Relaxed structures: AgAl5

In AgAl5, every Ag atom was replaced by Cu or Pt. Each began in the structure of AgAl5, and the atoms and the lattice relaxed within its symmetry.

AgAl5 (P-1), relaxed in optB86b-vdW (VASP):
{"group": "P-1", "cell": {"a": 2.874, "b": 4.901, "c": 7.566, "alpha": 71.77, "beta": 79.19, "gamma": 89.92}, "sites": [["Ag", "1a", 0, 0, 0], ["Al", "1e", 0.5, 0.5, 0], ["Al", "2i", 0.1689, 0.5045, 0.6627], ["Al", "2i", 0.3333, 0.0018, 0.3334]]}

CuAl5 (P-1), relaxed in PBEsol (our DFT code):
{"group": "P-1", "cell": {"a": 2.794, "b": 4.788, "c": 7.309, "alpha": 71.93, "beta": 79.2, "gamma": 89.98}, "sites": [["Al", "1e", 0.5, 0.5, 0], ["Al", "2i", 0.1667, 0.5048, 0.6661], ["Al", "2i", 0.3402, 0.9989, 0.3201], ["Cu", "1a", 0, 0, 0]]}

CuAl5 (P-1), relaxed in optB86b-vdW (VASP):
{"group": "P-1", "cell": {"a": 2.808, "b": 4.818, "c": 7.357, "alpha": 71.9, "beta": 79.19, "gamma": 89.96}, "sites": [["Al", "1e", 0.5, 0.5, 0], ["Al", "2i", 0.1668, 0.5045, 0.6662], ["Al", "2i", 0.3396, 0.999, 0.3211], ["Cu", "1a", 0, 0, 0]]}

PtAl5 (started in C2/m), relaxed in optB86b-vdW (VASP):
{"group": "P-1", "cell": {"a": 2.929, "b": 4.784, "c": 7.217, "alpha": 70.97, "beta": 78.31, "gamma": 89.98}, "sites": [["Al", "1e", 0.5, 0.5, 0], ["Al", "2i", 0.1674, 0.8323, 0.6649], ["Al", "2i", 0.3384, 0.6736, 0.323], ["Pt", "1a", 0, 0, 0]]}

CuAl5 (P-1), held on the lattice of AgAl5, relaxed in PBEsol (our DFT code):
{"group": "P-1", "cell": {"a": 2.86, "b": 4.874, "c": 7.514, "alpha": 71.78, "beta": 79.17, "gamma": 89.91}, "sites": [["Al", "1e", 0.5, 0.5, 0], ["Al", "2i", 0.1669, 0.5065, 0.6658], ["Al", "2i", 0.3411, 0.9983, 0.318], ["Cu", "1a", 0, 0, 0]]}

CuAl5 (P-1), held on the lattice of AgAl5, relaxed in optB86b-vdW (VASP):
{"group": "P-1", "cell": {"a": 2.874, "b": 4.9, "c": 7.564, "alpha": 71.75, "beta": 79.2, "gamma": 89.9}, "sites": [["Al", "1e", 0.5, 0.5, 0], ["Al", "2i", 0.1668, 0.5059, 0.6658], ["Al", "2i", 0.3406, 0.9986, 0.3192], ["Cu", "1a", 0, 0, 0]]}
